Relaxed structures: Ge2SiN4

Biaxial strain was applied to Ge2SiN4 in the (001) plane. Positive strain is tensile. The atoms and the rest of the lattice relaxed, so that the only stress is the imposed one.

Ge2SiN4 (Imma), relaxed in r2SCAN:
{"group": "Imma", "cell": {"a": 5.679, "b": 5.707, "c": 8.055}, "sites": [["Ge", "4a", 0, 0, 0], ["Ge", "4e", 0, 0.25, 0.3775], ["N", "8h", 0, 0.0248, 0.7546], ["N", "8i", 0.2358, 0.25, 0.9843], ["Si", "4d", 0.25, 0.25, 0.75]]}

Ge2SiN4 (Imma), -0.75% biaxial strain in the (001) plane, relaxed in r2SCAN:
{"group": "Imma", "cell": {"a": 5.636, "b": 5.664, "c": 8.104}, "sites": [["Ge", "4a", 0, 0, 0], ["Ge", "4e", 0, 0.25, 0.3773], ["N", "8h", 0, 0.0241, 0.7553], ["N", "8i", 0.2368, 0.25, 0.9837], ["Si", "4d", 0.25, 0.25, 0.75]]}

Ge2SiN4 (Imma), -0.75% biaxial strain in the (001) plane, relaxed in PBEsol:
{"group": "Imma", "cell": {"a": 5.645, "b": 5.673, "c": 8.12}, "sites": [["Ge", "4a", 0, 0, 0], ["Ge", "4e", 0, 0.25, 0.3773], ["N", "8h", 0, 0.0243, 0.7551], ["N", "8i", 0.237, 0.25, 0.9833], ["Si", "4d", 0.25, 0.25, 0.75]]}

Ge2SiN4 (Imma), -1.5% biaxial strain in the (001) plane, relaxed in r2SCAN:
{"group": "Imma", "cell": {"a": 5.594, "b": 5.621, "c": 8.153}, "sites": [["Ge", "4a", 0, 0, 0], ["Ge", "4e", 0, 0.25, 0.3772], ["N", "8h", 0, 0.0233, 0.7559], ["N", "8i", 0.2378, 0.25, 0.9831], ["Si", "4d", 0.25, 0.25, 0.75]]}

Ge2SiN4 (Imma), -1.5% biaxial strain in the (001) plane, relaxed in PBEsol:
{"group": "Imma", "cell": {"a": 5.602, "b": 5.63, "c": 8.171}, "sites": [["Ge", "4a", 0, 0, 0], ["Ge", "4e", 0, 0.25, 0.3772], ["N", "8h", 0, 0.0234, 0.7558], ["N", "8i", 0.2381, 0.25, 0.9826], ["Si", "4d", 0.25, 0.25, 0.75]]}

Ge2SiN4 (Imma), -2.25% biaxial strain in the (001) plane, relaxed in r2SCAN:
{"group": "Imma", "cell": {"a": 5.551, "b": 5.578, "c": 8.203}, "sites": [["Ge", "4a", 0, 0, 0], ["Ge", "4e", 0, 0.25, 0.377], ["N", "8h", 0, 0.0224, 0.7566], ["N", "8i", 0.2389, 0.25, 0.9825], ["Si", "4d", 0.25, 0.25, 0.75]]}

Ge2SiN4 (Imma), -2.25% biaxial strain in the (001) plane, relaxed in PBEsol:
{"group": "Imma", "cell": {"a": 5.56, "b": 5.587, "c": 8.222}, "sites": [["Ge", "4a", 0, 0, 0], ["Ge", "4e", 0, 0.25, 0.377], ["N", "8h", 0, 0.0224, 0.7566], ["N", "8i", 0.2393, 0.25, 0.9819], ["Si", "4d", 0.25, 0.25, 0.75]]}

Ge2SiN4 (Imma), -2.25% biaxial strain in the (001) plane, other dimensions held, relaxed in r2SCAN:
{"group": "Imma", "cell": {"a": 5.551, "b": 5.578, "c": 8.055}, "sites": [["Ge", "4a", 0, 0, 0], ["Ge", "4e", 0, 0.25, 0.377], ["N", "8h", 0, 0.0229, 0.7556], ["N", "8i", 0.2382, 0.25, 0.9833], ["Si", "4d", 0.25, 0.25, 0.75]]}

Ge2SiN4 (Imma), -2.25% biaxial strain in the (001) plane, other dimensions held, relaxed in PBEsol:
{"group": "Imma", "cell": {"a": 5.56, "b": 5.587, "c": 8.07}, "sites": [["Ge", "4a", 0, 0, 0], ["Ge", "4e", 0, 0.25, 0.3769], ["N", "8h", 0, 0.0231, 0.7556], ["N", "8i", 0.2384, 0.25, 0.9829], ["Si", "4d", 0.25, 0.25, 0.75]]}
